Relaxed structures from a DFT study of Re on Zr's site in ZrO2 (P42/nmc)

They can include metastable forms and reference structures, such as a clean host or a free molecule. Learned potentials proposed many of the starting structures, and made any amorphous part.

A periodic cell (O96ReZr47, charge +1, atomic moments summing to 1.9 μB), relaxed in r2SCAN:
144
Lattice="0 -7.2017 10.4544 7.2017 -10.8025 0 7.2017 10.8025 0" pbc="T T T"
O 4.506 -6.312 0.276
O 8.111 -6.292 0.262
O 4.496 -2.711 0.267
O 8.096 -2.692 0.265
O 11.708 -2.692 0.265
O 0.905 0.9 0.306
O 4.497 0.901 0.306
O 8.092 0.9 0.268
O 11.712 0.899 0.269
O 4.492 4.512 0.262
O 8.097 4.49 0.276
O 8.107 8.091 0.266
Zr 8.115 -8.082 1.298
Zr 4.505 -4.512 1.304
Zr 8.095 -4.491 1.296
Zr 11.709 -4.491 1.296
Zr 0.913 -0.919 1.3
Zr 4.488 -0.918 1.3
Zr 8.09 -0.892 1.309
Zr 11.714 -0.892 1.309
Zr 4.488 2.723 1.297
Zr 8.094 2.688 1.315
Zr 11.71 2.688 1.314
Zr 8.098 6.29 1.304
O 6.302 -4.501 2.344
O 9.902 -4.507 2.338
O 9.902 -0.897 2.329
O 9.902 2.697 2.342
O 6.301 6.302 2.344
O 6.328 -8.169 2.353
O 9.902 -8.078 2.368
O 2.7 -4.495 2.355
O 2.701 -0.92 2.374
O 6.275 -0.833 2.354
O 13.53 -0.833 2.353
O 6.274 2.634 2.353
O 8.227 -9.902 2.942
O 4.512 -6.324 2.887
O 8.09 -6.299 2.875
O 0.89 -2.705 2.878
O 4.512 -2.704 2.878
O 8.091 -2.678 2.876
O 11.715 -2.679 2.876
O 4.376 0.9 2.942
O 8.105 0.9 2.888
O 11.699 0.9 2.888
O 4.512 4.504 2.876
O 8.09 4.479 2.887
Zr 6.301 -9.903 3.935
Zr 2.7 -6.314 3.929
Zr 6.302 -6.3 3.922
Zr 9.902 -6.293 3.899
Zr 2.701 -2.713 3.904
Zr 6.304 -2.704 3.92
Zr 9.902 -2.69 3.918
Zr 13.502 -2.705 3.92
Re 2.7 0.898 3.935
Zr 6.301 0.9 3.935
Zr 9.902 0.901 3.908
Zr 6.3 4.503 3.922
O 9.902 -8.214 4.9
O 9.902 -4.488 4.938
O 2.701 -0.79 4.905
O 6.312 -11.717 4.964
O 6.311 -8.09 4.966
O 2.701 -4.516 4.952
O 6.302 -4.502 4.962
O 13.504 -4.502 4.962
O 6.292 -0.914 4.964
O 9.902 -0.89 4.958
O 6.291 2.713 4.966
O 9.903 2.688 4.968
O 4.537 -9.903 5.49
O 8.103 -9.903 5.468
O 4.496 -6.302 5.507
O 8.164 -6.317 5.488
O 11.641 -6.317 5.487
O 0.962 -2.686 5.488
O 4.439 -2.686 5.489
O 8.105 -2.702 5.494
O 11.699 -2.702 5.493
O 4.5 0.899 5.468
O 8.066 0.9 5.489
O 8.107 4.501 5.507
Zr 8.084 -11.698 6.541
Zr 4.495 -8.103 6.54
Zr 8.081 -8.108 6.541
Zr 11.722 -8.108 6.54
Zr 0.908 -4.495 6.537
Zr 4.493 -4.496 6.538
Zr 8.107 -4.505 6.531
Zr 11.697 -4.505 6.531
Zr 4.521 -0.895 6.542
Zr 8.107 -0.903 6.533
Zr 11.699 -0.904 6.533
Zr 8.107 2.7 6.539
O 9.903 -11.712 7.536
O 9.902 -8.098 7.534
O 6.295 -11.701 7.574
O 2.7 -8.1 7.579
O 6.295 -8.104 7.578
O 2.701 -4.493 7.575
O 6.302 -4.502 7.564
O 9.902 -4.511 7.565
O 13.502 -4.502 7.564
O 6.309 -0.899 7.575
O 9.903 -0.899 7.57
O 6.307 2.698 7.577
O 8.095 -13.501 8.105
O 4.498 -9.904 8.109
O 8.099 -9.903 8.098
O 0.903 -6.298 8.13
O 4.497 -6.298 8.13
O 8.095 -6.306 8.109
O 11.709 -6.306 8.109
O 4.509 -2.698 8.106
O 8.106 -2.707 8.109
O 11.699 -2.706 8.109
O 4.504 0.9 8.098
O 8.104 0.899 8.109
Zr 6.295 -13.507 9.146
Zr 2.7 -9.916 9.146
Zr 9.902 -9.892 9.136
Zr 9.902 -6.298 9.136
Zr 2.701 -2.693 9.133
Zr 6.308 -2.704 9.146
Zr 6.296 -9.903 9.15
Zr 2.7 -6.304 9.162
Zr 6.301 -6.3 9.158
Zr 13.503 -6.3 9.158
Zr 9.902 -2.71 9.151
Zr 6.306 0.899 9.15
O 6.312 -15.3 10.187
O 6.3 -11.705 10.187
O 9.902 -11.69 10.164
O 2.701 -8.11 10.197
O 6.29 -8.106 10.19
O 9.902 -8.098 10.165
O 13.515 -8.106 10.189
O 2.701 -4.494 10.19
O 6.291 -4.497 10.188
O 9.903 -4.509 10.184
O 6.303 -0.902 10.187
O 9.902 -0.912 10.189

A periodic cell (O96ReZr47, atomic moments summing to 1 μB), relaxed in r2SCAN:
144
Lattice="0 -7.2017 10.4544 7.2017 -10.8025 0 7.2017 10.8025 0" pbc="T T T"
O 4.504 -6.304 0.277
O 8.106 -6.302 0.273
O 4.499 -2.701 0.274
O 8.099 -2.698 0.264
O 11.703 -2.7 0.261
O 0.899 0.902 0.279
O 4.503 0.898 0.279
O 8.099 0.901 0.27
O 11.705 0.898 0.27
O 4.494 4.502 0.274
O 8.101 4.501 0.274
O 8.107 8.101 0.275
Zr 8.118 -8.098 1.309
Zr 4.5 -4.503 1.31
Zr 8.102 -4.5 1.304
Zr 11.702 -4.502 1.302
Zr 0.92 -0.892 1.321
Zr 4.484 -0.904 1.31
Zr 8.095 -0.895 1.306
Zr 11.706 -0.899 1.305
Zr 4.481 2.694 1.32
Zr 8.101 2.698 1.309
Zr 11.708 2.693 1.31
Zr 8.104 6.303 1.307
O 6.324 -8.142 2.344
O 2.702 -4.501 2.348
O 6.302 -4.501 2.339
O 9.901 -4.501 2.338
O 6.279 -0.86 2.342
O 9.901 -0.899 2.331
O 13.513 -0.879 2.337
O 6.292 2.68 2.338
O 9.904 2.699 2.339
O 6.301 6.302 2.338
O 9.887 -8.073 2.39
O 2.717 -0.929 2.391
O 8.174 -9.954 2.888
O 4.51 -6.315 2.887
O 8.095 -6.291 2.889
O 0.897 -2.703 2.89
O 4.508 -2.712 2.892
O 8.093 -2.687 2.878
O 11.706 -2.693 2.879
O 8.101 0.9 2.885
O 11.704 0.899 2.885
O 4.429 0.952 2.888
O 4.505 4.504 2.887
O 8.099 4.493 2.888
Zr 6.326 -9.903 3.914
Zr 2.701 -6.297 3.926
Zr 6.302 -6.3 3.921
Zr 9.903 -6.324 3.923
Zr 2.7 -2.678 3.927
Zr 6.304 -2.704 3.92
Zr 9.902 -2.704 3.918
Zr 13.501 -2.703 3.918
Re 2.701 0.9 3.924
Zr 6.277 0.903 3.914
Zr 9.903 0.901 3.914
Zr 6.302 4.503 3.919
O 6.302 -11.709 4.949
O 9.902 -4.501 4.949
O 6.311 -0.908 4.948
O 9.952 -8.171 4.953
O 6.292 -8.094 4.95
O 2.701 -4.501 4.959
O 6.301 -4.502 4.959
O 13.504 -4.501 4.956
O 9.901 -0.9 4.95
O 2.651 -0.831 4.954
O 6.302 2.706 4.951
O 9.905 2.7 4.958
O 4.511 -9.903 5.497
O 8.078 -9.888 5.451
O 4.495 -6.297 5.505
O 8.138 -6.32 5.494
O 11.682 -6.309 5.499
O 0.921 -2.693 5.502
O 4.466 -2.682 5.497
O 8.107 -2.706 5.498
O 11.7 -2.703 5.495
O 4.526 0.886 5.45
O 8.091 0.901 5.497
O 8.105 4.503 5.503
Zr 8.109 -11.687 6.521
Zr 4.498 -8.104 6.531
Zr 8.097 -8.117 6.529
Zr 11.698 -8.118 6.52
Zr 0.904 -4.498 6.535
Zr 4.495 -4.495 6.535
Zr 8.106 -4.507 6.532
Zr 11.702 -4.503 6.531
Zr 4.506 -0.884 6.529
Zr 8.103 -0.9 6.527
Zr 11.705 -0.9 6.531
Zr 8.1 2.699 6.533
O 6.301 -11.698 7.563
O 9.906 -11.709 7.562
O 2.699 -8.101 7.577
O 6.302 -8.105 7.564
O 9.899 -8.098 7.559
O 2.7 -4.5 7.58
O 6.3 -4.502 7.562
O 9.903 -4.502 7.567
O 13.504 -4.501 7.565
O 6.3 -0.897 7.563
O 9.903 -0.899 7.567
O 6.304 2.696 7.565
O 8.103 -13.502 8.114
O 4.498 -9.9 8.117
O 8.105 -9.905 8.091
O 0.903 -6.299 8.118
O 4.499 -6.301 8.117
O 8.1 -6.297 8.111
O 11.704 -6.303 8.11
O 4.503 -2.705 8.114
O 8.102 -2.703 8.111
O 11.703 -2.703 8.112
O 4.498 0.903 8.091
O 8.104 0.898 8.116
Zr 6.302 -13.505 9.145
Zr 6.302 -9.904 9.142
Zr 9.903 -9.899 9.142
Zr 6.301 -6.3 9.148
Zr 9.903 -6.301 9.143
Zr 13.503 -6.302 9.147
Zr 2.703 -2.7 9.149
Zr 6.302 -2.704 9.149
Zr 9.902 -2.704 9.148
Zr 6.303 0.904 9.145
Zr 2.699 -9.903 9.154
Zr 2.701 -6.302 9.153
O 6.3 -15.303 10.181
O 6.302 -11.703 10.18
O 9.899 -11.698 10.174
O 2.699 -8.099 10.203
O 6.303 -8.104 10.179
O 9.9 -8.102 10.175
O 13.507 -8.103 10.182
O 2.703 -4.504 10.202
O 6.298 -4.5 10.183
O 9.905 -4.504 10.182
O 6.302 -0.899 10.179
O 9.906 -0.904 10.183

A periodic cell (O96ReZr47, charge +2, atomic moments summing to 1 μB), relaxed in r2SCAN:
144
Lattice="0 -7.2017 10.4544 7.2017 -10.8025 0 7.2017 10.8025 0" pbc="T T T"
O 8.106 -6.273 0.226
O 4.499 -2.731 0.232
O 4.505 4.528 0.227
O 8.099 8.075 0.234
O 4.512 -6.326 0.273
O 8.083 -2.685 0.278
O 11.726 -2.684 0.278
O 0.935 0.905 0.339
O 4.471 0.901 0.338
O 8.083 0.896 0.268
O 11.722 0.898 0.267
O 8.087 4.478 0.272
Zr 8.139 -8.039 1.263
Zr 4.522 -4.521 1.295
Zr 8.082 -4.489 1.287
Zr 11.724 -4.49 1.286
Zr 0.936 -0.953 1.268
Zr 4.464 -0.958 1.267
Zr 8.065 -0.888 1.317
Zr 11.736 -0.888 1.316
Zr 8.073 2.679 1.317
Zr 11.733 2.679 1.321
Zr 4.465 2.761 1.263
Zr 8.083 6.284 1.294
O 9.902 -7.842 2.249
O 2.702 -4.511 2.347
O 6.305 -4.502 2.345
O 9.902 -4.496 2.338
O 2.701 -1.164 2.252
O 9.902 -0.88 2.326
O 9.902 2.682 2.335
O 6.3 6.301 2.345
O 6.379 -8.231 2.368
O 6.224 -0.772 2.373
O 13.577 -0.778 2.37
O 6.228 2.578 2.365
O 4.531 -6.36 2.879
O 8.061 -6.253 2.865
O 0.86 -2.758 2.862
O 4.544 -2.755 2.861
O 8.075 -2.64 2.879
O 11.729 -2.643 2.878
O 8.096 0.903 2.89
O 11.709 0.901 2.89
O 8.075 4.444 2.879
O 4.541 4.552 2.865
O 8.386 -9.911 3.038
O 4.216 0.903 3.039
Zr 9.903 -6.204 3.828
Zr 2.701 -2.8 3.827
Zr 6.293 -9.904 3.943
Zr 2.702 -6.351 3.908
Zr 6.309 -6.301 3.935
Zr 6.296 -2.702 3.93
Zr 9.902 -2.653 3.904
Zr 13.509 -2.706 3.928
Zr 6.31 0.902 3.942
Zr 9.903 0.9 3.887
Zr 6.295 4.501 3.931
Re 2.7 0.9 4.147
O 9.914 -8.204 4.826
O 2.684 -0.797 4.827
O 2.701 -4.564 4.928
O 9.901 -4.44 4.93
O 6.372 -11.709 4.984
O 6.362 -8.099 4.987
O 6.301 -4.501 4.966
O 13.504 -4.503 4.967
O 6.239 -0.903 4.987
O 9.9 -0.872 4.967
O 6.23 2.704 4.985
O 9.906 2.669 4.965
O 4.578 -9.906 5.467
O 8.192 -9.894 5.537
O 4.514 -6.32 5.499
O 8.2 -6.316 5.48
O 11.601 -6.314 5.481
O 1.001 -2.691 5.471
O 4.4 -2.686 5.47
O 8.087 -2.685 5.49
O 11.719 -2.684 5.489
O 4.406 0.895 5.537
O 8.024 0.902 5.467
O 8.087 4.48 5.497
Zr 4.49 -8.11 6.537
Zr 0.906 -4.504 6.523
Zr 4.493 -4.503 6.524
Zr 8.11 -4.496 6.526
Zr 11.695 -4.497 6.525
Zr 8.113 -0.897 6.533
Zr 11.694 -0.899 6.536
Zr 8.111 2.694 6.541
Zr 8.052 -11.729 6.572
Zr 8.045 -8.073 6.588
Zr 11.753 -8.077 6.581
Zr 4.558 -0.929 6.58
O 9.903 -11.704 7.509
O 9.901 -8.111 7.514
O 2.7 -4.479 7.544
O 6.28 -11.711 7.593
O 2.7 -8.094 7.555
O 6.277 -8.099 7.604
O 6.304 -4.499 7.564
O 9.903 -4.536 7.563
O 13.5 -4.499 7.566
O 6.327 -0.909 7.597
O 9.903 -0.896 7.568
O 6.322 2.704 7.6
O 8.085 -13.486 8.084
O 4.496 -9.905 8.085
O 8.084 -9.904 8.122
O 0.902 -6.287 8.129
O 4.497 -6.286 8.13
O 8.086 -6.324 8.111
O 11.718 -6.325 8.109
O 4.518 -2.684 8.085
O 8.119 -2.718 8.101
O 11.688 -2.715 8.102
O 4.52 0.896 8.121
O 8.107 0.899 8.085
Zr 6.284 -13.511 9.14
Zr 2.701 -9.935 9.129
Zr 9.904 -9.884 9.129
Zr 9.902 -6.302 9.145
Zr 2.7 -2.672 9.107
Zr 6.321 -2.709 9.143
Zr 6.289 -9.907 9.159
Zr 2.699 -6.3 9.15
Zr 6.292 -6.3 9.171
Zr 13.509 -6.297 9.169
Zr 9.902 -2.728 9.16
Zr 6.315 0.899 9.161
O 2.701 -8.116 10.144
O 2.704 -4.48 10.136
O 6.318 -15.298 10.195
O 6.295 -11.71 10.196
O 9.908 -11.68 10.155
O 6.28 -8.109 10.204
O 9.904 -8.099 10.167
O 13.527 -8.104 10.201
O 6.286 -4.498 10.193
O 9.9 -4.52 10.191
O 6.309 -0.906 10.195
O 9.898 -0.926 10.184

A periodic cell (O40ReZr19, charge +3), relaxed in r2SCAN:
60
Lattice="3.6008 7.2017 -5.2272 3.6008 7.2017 5.2272 7.2017 -3.6008 -5.2272" pbc="T T T"
O 9.981 2.836 -8.073
O 9.999 6.106 -8.013
O 8.049 4.438 -7.616
Zr 6.27 4.455 -6.598
Zr 9.832 4.479 -6.448
O 6.273 6.216 -5.538
O 13.45 9.953 -5.454
O 9.897 2.642 -5.432
O 6.315 2.758 -5.432
O 9.861 6.329 -5.402
O 8.022 0.913 -5.022
O 8.187 4.486 -5.019
O 11.845 8.021 -5
O 7.998 8.118 -4.874
Zr 8.142 -0.862 -3.972
Zr 4.49 6.175 -4.017
Zr 8.062 6.259 -3.969
Zr 8.113 10.025 -4.016
Zr 4.546 2.655 -3.874
Zr 8.101 2.698 -3.923
Zr 11.706 9.898 -3.92
Zr 11.579 6.31 -3.83
O 2.685 2.591 -2.974
O 6.272 6.193 -2.905
O 6.332 10.029 -2.919
O 9.887 2.617 -2.82
O 6.317 2.779 -2.819
O 9.806 6.493 -2.787
O 9.826 9.761 -2.846
O 8.046 0.903 -2.411
O 4.477 4.458 -2.443
O 8.158 4.497 -2.413
O 11.758 8.159 -2.391
O 8.131 11.747 -2.443
O 4.584 0.867 -2.3
O 4.756 8.129 -2.219
O 7.846 8.084 -2.209
Zr 6.327 4.43 -1.394
Zr 2.734 4.545 -1.373
Zr 6.279 11.767 -1.395
Zr 2.702 0.899 -1.309
Re 6.298 8.093 -1.319
Zr 6.347 0.867 -1.248
Zr 9.858 4.53 -1.248
Zr 9.972 8.122 -1.219
O 6.291 6.563 -0.399
O 6.332 9.631 -0.411
O 2.738 2.782 -0.319
O 6.363 2.646 -0.227
O 9.953 6.267 -0.178
O 4.697 4.599 0.168
O 7.965 4.575 0.229
O 7.91 11.602 0.167
O 1.012 0.88 0.348
O 4.379 8.129 0.292
O 8.249 8.07 0.304
Zr 4.459 6.343 1.355
Zr 8.227 6.289 1.397
O 6.32 6.405 2.26
O 4.42 8.132 2.922

A periodic cell (O96ReZr47, charge +3), relaxed in r2SCAN:
144
Lattice="0 -7.2017 10.4544 7.2017 -10.8025 0 7.2017 10.8025 0" pbc="T T T"
O 8.115 -6.256 0.224
O 4.492 -2.744 0.239
O 4.487 4.546 0.225
O 8.113 8.06 0.24
O 4.522 -6.337 0.278
O 8.07 -2.672 0.273
O 11.734 -2.672 0.274
O 8.062 0.898 0.27
O 11.742 0.897 0.27
O 8.08 4.464 0.276
O 0.96 0.907 0.377
O 4.445 0.904 0.378
Zr 8.118 -8.011 1.252
Zr 4.517 -4.538 1.3
Zr 8.082 -4.468 1.282
Zr 11.724 -4.467 1.282
Zr 0.913 -0.974 1.261
Zr 4.485 -0.976 1.263
Zr 8.064 -0.884 1.327
Zr 11.735 -0.884 1.327
Zr 8.074 2.669 1.337
Zr 11.729 2.671 1.335
Zr 4.484 2.79 1.251
Zr 8.086 6.263 1.3
O 9.903 -8.027 2.32
O 9.901 -4.512 2.348
O 2.698 -0.944 2.346
O 9.901 -0.902 2.328
O 6.371 -8.24 2.382
O 2.702 -4.496 2.374
O 6.303 -4.497 2.355
O 6.231 -0.76 2.387
O 13.573 -0.764 2.389
O 6.228 2.565 2.385
O 9.902 2.706 2.353
O 6.3 6.306 2.355
O 8.081 -6.288 2.849
O 0.879 -2.715 2.845
O 4.518 -2.711 2.848
O 4.526 4.519 2.848
O 4.532 -6.35 2.889
O 11.73 -2.653 2.878
O 8.071 -2.65 2.878
O 8.122 0.902 2.893
O 11.681 0.9 2.893
O 8.074 4.457 2.887
O 8.343 -9.892 3.045
O 4.256 0.899 3.05
Zr 9.905 -6.207 3.841
Zr 2.702 -6.345 3.937
Zr 6.311 -6.299 3.928
Zr 2.697 -2.806 3.85
Zr 6.295 -2.712 3.926
Zr 9.9 -2.66 3.915
Zr 13.506 -2.709 3.922
Re 2.696 0.89 3.929
Zr 9.9 0.903 3.909
Zr 6.296 4.503 3.928
Zr 6.226 -9.899 4.007
Zr 6.373 0.898 4.01
O 9.915 -8.344 4.801
O 2.7 -0.667 4.821
O 2.7 -4.538 4.941
O 9.901 -4.469 4.923
O 6.303 -11.738 5
O 6.302 -8.066 5.004
O 6.305 -4.507 4.975
O 13.503 -4.504 4.975
O 6.305 -0.941 5.002
O 9.9 -0.874 4.979
O 6.302 2.737 5.002
O 9.905 2.668 4.99
O 4.576 -9.902 5.477
O 8.041 -9.903 5.519
O 8.231 -6.356 5.468
O 4.476 -6.295 5.519
O 11.578 -6.349 5.47
O 1.02 -2.655 5.463
O 4.382 -2.656 5.46
O 8.122 -2.711 5.493
O 11.684 -2.711 5.493
O 4.581 0.898 5.527
O 8.027 0.902 5.477
O 8.128 4.508 5.518
Zr 0.915 -4.479 6.54
Zr 4.488 -4.48 6.543
Zr 8.115 -4.52 6.527
Zr 11.696 -4.519 6.529
Zr 8.119 -0.921 6.538
Zr 11.69 -0.922 6.539
Zr 8.021 -11.705 6.585
Zr 4.481 -8.086 6.557
Zr 8.021 -8.106 6.592
Zr 11.786 -8.106 6.588
Zr 4.582 -0.903 6.585
Zr 8.121 2.718 6.557
O 9.901 -11.692 7.473
O 9.905 -8.133 7.475
O 6.266 -11.711 7.616
O 2.701 -8.083 7.592
O 6.269 -8.096 7.625
O 2.7 -4.459 7.565
O 6.308 -4.506 7.568
O 9.905 -4.55 7.567
O 13.501 -4.506 7.571
O 6.338 -0.909 7.616
O 9.904 -0.909 7.583
O 6.335 2.706 7.624
O 8.079 -13.48 8.082
O 4.488 -9.907 8.089
O 8.072 -9.906 8.118
O 8.083 -6.335 8.108
O 11.723 -6.331 8.108
O 4.524 -2.676 8.081
O 8.12 -2.728 8.103
O 11.687 -2.726 8.105
O 4.532 0.895 8.12
O 8.117 0.897 8.089
O 0.912 -6.282 8.156
O 4.489 -6.278 8.156
Zr 6.283 -13.511 9.143
Zr 2.701 -9.948 9.134
Zr 9.903 -9.874 9.117
Zr 9.903 -6.293 9.133
Zr 2.702 -2.665 9.099
Zr 6.322 -2.709 9.141
Zr 6.272 -9.907 9.167
Zr 2.7 -6.305 9.203
Zr 6.294 -6.296 9.176
Zr 13.51 -6.297 9.177
Zr 9.903 -2.735 9.164
Zr 6.333 0.895 9.168
O 9.9 -11.661 10.145
O 6.348 -15.296 10.206
O 6.29 -11.711 10.209
O 2.703 -8.143 10.189
O 6.246 -8.107 10.219
O 9.903 -8.09 10.155
O 13.564 -8.107 10.218
O 2.7 -4.454 10.164
O 6.252 -4.493 10.206
O 9.903 -4.53 10.203
O 6.313 -0.909 10.208
O 9.904 -0.942 10.204

A periodic cell (O96ReZr47, charge +1, atomic moments summing to 1.9 μB), relaxed in r2SCAN:
144
Lattice="0 -7.2017 10.4544 7.2017 -10.8025 0 7.2017 10.8025 0" pbc="T T T"
O 4.509 -6.31 0.276
O 8.122 -6.303 0.261
O 4.507 -2.725 0.251
O 8.094 -2.692 0.261
O 11.702 -2.691 0.262
O 0.903 0.895 0.305
O 4.493 0.895 0.308
O 8.09 0.904 0.267
O 11.706 0.905 0.267
O 4.473 4.498 0.263
O 8.083 4.488 0.275
O 8.09 8.078 0.252
Zr 8.128 -8.086 1.297
Zr 4.511 -4.509 1.309
Zr 8.094 -4.495 1.281
Zr 11.703 -4.496 1.283
Zr 0.917 -0.93 1.296
Zr 4.479 -0.931 1.297
Zr 8.084 -0.891 1.301
Zr 11.715 -0.889 1.305
Zr 4.465 2.714 1.298
Zr 8.078 2.688 1.318
Zr 11.72 2.694 1.318
Zr 8.087 6.29 1.308
O 2.698 -1.188 2.246
O 6.355 -8.205 2.348
O 2.699 -4.523 2.349
O 6.318 -4.536 2.34
O 9.897 -4.512 2.337
O 9.898 -0.887 2.332
O 9.898 2.683 2.331
O 6.278 6.264 2.34
O 9.899 -8.121 2.412
O 6.274 -0.842 2.35
O 13.527 -0.84 2.352
O 6.24 2.595 2.353
O 8.278 -10.007 2.948
O 4.524 -6.357 2.888
O 8.1 -6.319 2.876
O 0.852 -2.771 2.883
O 4.543 -2.767 2.882
O 8.088 -2.676 2.871
O 11.709 -2.678 2.871
O 4.32 0.794 2.949
O 8.09 0.9 2.889
O 11.706 0.9 2.889
O 8.075 4.446 2.887
O 4.494 4.487 2.876
Zr 6.326 -9.898 3.913
Zr 2.699 -6.317 3.915
Zr 6.312 -6.286 3.935
Zr 9.898 -6.238 3.896
Zr 2.697 -2.71 3.872
Zr 6.306 -2.692 3.922
Zr 9.898 -2.662 3.91
Zr 13.492 -2.694 3.922
Zr 6.271 0.898 3.913
Zr 9.899 0.908 3.895
Zr 6.284 4.507 3.931
Re 2.697 0.988 4.039
O 2.695 -0.78 4.845
O 9.899 -8.12 4.948
O 2.698 -4.535 4.947
O 9.898 -4.456 4.941
O 6.354 -11.697 4.966
O 6.343 -8.093 4.962
O 6.29 -4.485 4.965
O 13.506 -4.489 4.963
O 6.24 -0.896 4.968
O 9.899 -0.875 4.961
O 6.251 2.703 4.963
O 9.901 2.689 4.957
O 4.554 -9.897 5.478
O 8.176 -9.864 5.472
O 4.512 -6.303 5.502
O 8.144 -6.28 5.496
O 11.652 -6.283 5.496
O 0.98 -2.679 5.489
O 4.413 -2.68 5.49
O 8.087 -2.676 5.493
O 11.71 -2.677 5.493
O 4.418 0.937 5.472
O 8.046 0.905 5.478
O 8.084 4.497 5.5
Zr 8.081 -11.691 6.528
Zr 4.496 -8.102 6.528
Zr 0.91 -4.491 6.525
Zr 4.484 -4.489 6.529
Zr 8.1 -4.475 6.543
Zr 11.699 -4.477 6.54
Zr 4.514 -0.889 6.53
Zr 8.102 -0.882 6.537
Zr 11.7 -0.881 6.535
Zr 8.102 2.7 6.529
Zr 8.077 -8.067 6.559
Zr 11.725 -8.069 6.559
O 9.898 -11.696 7.516
O 6.295 -11.691 7.572
O 2.698 -8.095 7.553
O 6.288 -8.091 7.578
O 9.9 -8.073 7.554
O 2.697 -4.481 7.58
O 6.294 -4.488 7.566
O 9.9 -4.504 7.569
O 13.504 -4.488 7.565
O 6.301 -0.891 7.572
O 9.9 -0.893 7.57
O 6.311 2.709 7.58
O 8.093 -13.483 8.101
O 4.495 -9.901 8.097
O 8.091 -9.885 8.093
O 0.904 -6.287 8.124
O 4.492 -6.287 8.126
O 8.086 -6.297 8.113
O 11.711 -6.298 8.112
O 4.501 -2.679 8.101
O 8.103 -2.7 8.112
O 11.696 -2.698 8.111
O 4.508 0.913 8.094
O 8.105 0.9 8.097
Zr 6.297 -13.509 9.143
Zr 2.7 -9.919 9.14
Zr 6.293 -9.902 9.149
Zr 9.899 -9.876 9.124
Zr 9.899 -6.292 9.143
Zr 2.697 -2.691 9.13
Zr 6.299 -2.708 9.142
Zr 2.697 -6.301 9.153
Zr 6.289 -6.297 9.16
Zr 13.508 -6.297 9.159
Zr 9.9 -2.708 9.16
Zr 6.307 0.9 9.151
O 9.897 -11.683 10.145
O 6.312 -15.297 10.189
O 6.316 -11.708 10.183
O 2.699 -8.107 10.154
O 6.295 -8.104 10.187
O 9.898 -8.091 10.174
O 13.505 -8.103 10.188
O 2.698 -4.497 10.206
O 6.279 -4.496 10.191
O 9.899 -4.502 10.19
O 6.278 -0.907 10.184
O 9.898 -0.91 10.19
